Relaxed structures: Mo2W2Se7S

A uniaxial stress strained Mo2W2Se7S along [001]. Positive strain is tensile. Indices refer to the conventional cell of the ordered crystal (Cm). On the hexagonal axes of the simpler crystal in which S and Se aren't told apart, [001] is of the type <10-10>. The atoms and the rest of the lattice relaxed, so that the only stress is the imposed one.

Mo2W2Se7S (Cm), relaxed in vdW-DF2 (VASP):
{"group": "Cm", "cell": {"a": 27.861, "b": 3.424, "c": 5.929, "beta": 102.28}, "sites": [["Mo", "2a", 0.2518, 0, 0.5891], ["Mo", "2a", 0.2519, 0.5, 0.081], ["S", "2a", 0.3079, 0.5, 0.8077], ["Se", "2a", 0.0621, 0, 0.3955], ["Se", "2a", 0.0622, 0.5, 0.8955], ["Se", "2a", 0.1882, 0.5, 0.6876], ["Se", "2a", 0.1898, 0, 0.1902], ["Se", "2a", 0.3144, 0, 0.3146], ["Se", "2a", 0.4365, 0, 0.7704], ["Se", "2a", 0.4366, 0.5, 0.2696], ["W", "2a", 0.4993, 0, 0.4996], ["W", "2a", 0.4994, 0.5, 0.9992]]}

Mo2W2Se7S (Cm), relaxed in LDA (SIESTA):
{"group": "Cm", "cell": {"a": 25.929, "b": 3.254, "c": 5.633, "beta": 102.53}, "sites": [["Mo", "2a", 0.2482, 0.5, 0.0854], ["Mo", "2a", 0.2482, 0, 0.5777], ["S", "2a", 0.1887, 0, 0.1888], ["Se", "2a", 0.0675, 0, 0.3998], ["Se", "2a", 0.0677, 0.5, 0.9018], ["Se", "2a", 0.1817, 0.5, 0.6818], ["Se", "2a", 0.3144, 0.5, 0.8147], ["Se", "2a", 0.3159, 0, 0.3154], ["Se", "2a", 0.4333, 0, 0.7667], ["Se", "2a", 0.4335, 0.5, 0.267], ["W", "2a", 0.0004, 0, 0.9999], ["W", "2a", 0.0005, 0.5, 0.5009]]}

Mo2W2Se7S (Cm), -0.5% uniaxial strain along [001], relaxed in r2SCAN+D3(BJ) (our DFT code):
{"group": "Cm", "cell": {"a": 26.585, "b": 3.286, "c": 5.656, "beta": 102.27}, "sites": [["Mo", "2a", 0.2484, 0, 0.9186], ["Mo", "2a", 0.2484, 0.5, 0.4119], ["S", "2a", 0.1904, 0, 0.1911], ["Se", "2a", 0.0648, 0, 0.7314], ["Se", "2a", 0.0649, 0.5, 0.2304], ["Se", "2a", 0.1843, 0.5, 0.6848], ["Se", "2a", 0.312, 0.5, 0.8121], ["Se", "2a", 0.3133, 0, 0.3143], ["Se", "2a", 0.4361, 0, 0.1023], ["Se", "2a", 0.4362, 0.5, 0.6023], ["W", "2a", 0.0005, 0, 0.0005], ["W", "2a", 0.0006, 0.5, 0.5002]]}

Mo2W2Se7S (Cm), -0.5% uniaxial strain along [001], relaxed in rVV10 (our DFT code):
{"group": "Cm", "cell": {"a": 26.818, "b": 3.34, "c": 5.748, "beta": 102.37}, "sites": [["Mo", "2a", 0.2483, 0, 0.9185], ["Mo", "2a", 0.2483, 0.5, 0.4114], ["S", "2a", 0.19, 0, 0.1905], ["Se", "2a", 0.0656, 0, 0.7324], ["Se", "2a", 0.0657, 0.5, 0.2313], ["Se", "2a", 0.1836, 0.5, 0.6838], ["Se", "2a", 0.3126, 0.5, 0.8124], ["Se", "2a", 0.314, 0, 0.3149], ["Se", "2a", 0.4354, 0, 0.1017], ["Se", "2a", 0.4355, 0.5, 0.6018], ["W", "2a", 0.0005, 0, 0.0008], ["W", "2a", 0.0006, 0.5, 0.5003]]}

Mo2W2Se7S (Cm), -1% uniaxial strain along [001], relaxed in r2SCAN+D3(BJ) (our DFT code):
{"group": "Cm", "cell": {"a": 26.599, "b": 3.29, "c": 5.627, "beta": 102.2}, "sites": [["Mo", "2a", 0.2484, 0, 0.9187], ["Mo", "2a", 0.2484, 0.5, 0.4122], ["S", "2a", 0.1904, 0, 0.1917], ["Se", "2a", 0.0649, 0, 0.7308], ["Se", "2a", 0.065, 0.5, 0.2299], ["Se", "2a", 0.1843, 0.5, 0.6854], ["Se", "2a", 0.3121, 0.5, 0.8127], ["Se", "2a", 0.3134, 0, 0.3149], ["Se", "2a", 0.4361, 0, 0.1017], ["Se", "2a", 0.4362, 0.5, 0.6017], ["W", "2a", 0.0005, 0, 0.0004], ["W", "2a", 0.0006, 0.5, 0.5]]}

Mo2W2Se7S (Cm), -1% uniaxial strain along [001], relaxed in rVV10 (our DFT code):
{"group": "Cm", "cell": {"a": 26.837, "b": 3.344, "c": 5.719, "beta": 102.3}, "sites": [["Mo", "2a", 0.2483, 0, 0.9187], ["Mo", "2a", 0.2483, 0.5, 0.4117], ["S", "2a", 0.19, 0, 0.1912], ["Se", "2a", 0.0656, 0, 0.7318], ["Se", "2a", 0.0658, 0.5, 0.2307], ["Se", "2a", 0.1836, 0.5, 0.6844], ["Se", "2a", 0.3126, 0.5, 0.8131], ["Se", "2a", 0.314, 0, 0.3155], ["Se", "2a", 0.4354, 0, 0.1011], ["Se", "2a", 0.4355, 0.5, 0.6011], ["W", "2a", 0.0005, 0, 0.0006], ["W", "2a", 0.0006, 0.5, 0.5001]]}

Mo2W2Se7S (Cm), -1.5% uniaxial strain along [001], relaxed in r2SCAN+D3(BJ) (our DFT code):
{"group": "Cm", "cell": {"a": 26.613, "b": 3.294, "c": 5.599, "beta": 102.13}, "sites": [["Mo", "2a", 0.2516, 0, 0.5875], ["Mo", "2a", 0.2516, 0.5, 0.0812], ["S", "2a", 0.3096, 0.5, 0.8077], ["Se", "2a", 0.0639, 0, 0.3989], ["Se", "2a", 0.064, 0.5, 0.8989], ["Se", "2a", 0.1866, 0.5, 0.6845], ["Se", "2a", 0.1879, 0, 0.1867], ["Se", "2a", 0.3157, 0, 0.3141], ["Se", "2a", 0.435, 0, 0.7707], ["Se", "2a", 0.4351, 0.5, 0.2698], ["W", "2a", 0.4995, 0, 0.5002], ["W", "2a", 0.4995, 0.5, 0.9998]]}

Mo2W2Se7S (Cm), -1.5% uniaxial strain along [001], relaxed in rVV10 (our DFT code):
{"group": "Cm", "cell": {"a": 26.855, "b": 3.348, "c": 5.69, "beta": 102.22}, "sites": [["Mo", "2a", 0.2483, 0, 0.9188], ["Mo", "2a", 0.2483, 0.5, 0.4121], ["S", "2a", 0.19, 0, 0.1918], ["Se", "2a", 0.0656, 0, 0.7312], ["Se", "2a", 0.0658, 0.5, 0.2301], ["Se", "2a", 0.1835, 0.5, 0.685], ["Se", "2a", 0.3126, 0.5, 0.8137], ["Se", "2a", 0.314, 0, 0.3161], ["Se", "2a", 0.4354, 0, 0.1004], ["Se", "2a", 0.4355, 0.5, 0.6005], ["W", "2a", 0.0005, 0, 0.0004], ["W", "2a", 0.0006, 0.5, 0.4999]]}

Mo2W2Se7S (Cm), -1.5% uniaxial strain along [001], relaxed in vdW-DF2 (VASP):
{"group": "Cm", "cell": {"a": 27.913, "b": 3.437, "c": 5.84, "beta": 102.06}, "sites": [["Mo", "2a", 0.2481, 0, 0.9198], ["Mo", "2a", 0.2482, 0.5, 0.4123], ["S", "2a", 0.1921, 0, 0.1946], ["Se", "2a", 0.0634, 0, 0.7281], ["Se", "2a", 0.0636, 0.5, 0.2274], ["Se", "2a", 0.1855, 0.5, 0.6876], ["Se", "2a", 0.3103, 0.5, 0.812], ["Se", "2a", 0.3118, 0, 0.3145], ["Se", "2a", 0.4378, 0, 0.1022], ["Se", "2a", 0.4378, 0.5, 0.6023], ["W", "2a", 0.0006, 0, 0.9997], ["W", "2a", 0.0007, 0.5, 0.4993]]}

Mo2W2Se7S (Cm), -1.5% uniaxial strain along [001], relaxed in LDA (SIESTA):
{"group": "Cm", "cell": {"a": 25.967, "b": 3.264, "c": 5.548, "beta": 102.33}, "sites": [["Mo", "2a", 0.2482, 0.5, 0.0849], ["Mo", "2a", 0.2483, 0, 0.5779], ["S", "2a", 0.1887, 0, 0.1872], ["Se", "2a", 0.0675, 0, 0.4015], ["Se", "2a", 0.0678, 0.5, 0.9034], ["Se", "2a", 0.1816, 0.5, 0.6802], ["Se", "2a", 0.3146, 0.5, 0.8134], ["Se", "2a", 0.316, 0, 0.3141], ["Se", "2a", 0.4331, 0, 0.768], ["Se", "2a", 0.4333, 0.5, 0.2683], ["W", "2a", 0.0003, 0, 0.0001], ["W", "2a", 0.0005, 0.5, 0.5011]]}

Mo2W2Se7S (Cm), -1.5% uniaxial strain along [001], other dimensions held, relaxed in r2SCAN+D3(BJ) (our DFT code):
{"group": "Cm", "cell": {"a": 26.552, "b": 3.282, "c": 5.599, "beta": 102.16}, "sites": [["Mo", "2a", 0.2483, 0, 0.9188], ["Mo", "2a", 0.2484, 0.5, 0.4125], ["S", "2a", 0.1901, 0, 0.1919], ["Se", "2a", 0.0651, 0, 0.7307], ["Se", "2a", 0.0653, 0.5, 0.2297], ["Se", "2a", 0.184, 0.5, 0.6855], ["Se", "2a", 0.3123, 0.5, 0.8133], ["Se", "2a", 0.3136, 0, 0.3155], ["Se", "2a", 0.4359, 0, 0.1011], ["Se", "2a", 0.436, 0.5, 0.6011], ["W", "2a", 0.0005, 0, 0.0002], ["W", "2a", 0.0006, 0.5, 0.4998]]}

Mo2W2Se7S (Cm), -1.5% uniaxial strain along [001], other dimensions held, relaxed in rVV10 (our DFT code):
{"group": "Cm", "cell": {"a": 26.781, "b": 3.336, "c": 5.69, "beta": 102.26}, "sites": [["Mo", "2a", 0.2518, 0.5, 0.0811], ["Mo", "2a", 0.2518, 0, 0.5878], ["S", "2a", 0.3102, 0.5, 0.8085], ["Se", "2a", 0.0648, 0, 0.3997], ["Se", "2a", 0.0649, 0.5, 0.8997], ["Se", "2a", 0.1858, 0.5, 0.6837], ["Se", "2a", 0.1871, 0, 0.1861], ["Se", "2a", 0.3167, 0, 0.3153], ["Se", "2a", 0.4339, 0, 0.7696], ["Se", "2a", 0.4341, 0.5, 0.2685], ["W", "2a", 0.4994, 0, 0.5003], ["W", "2a", 0.4995, 0.5, 0.9997]]}
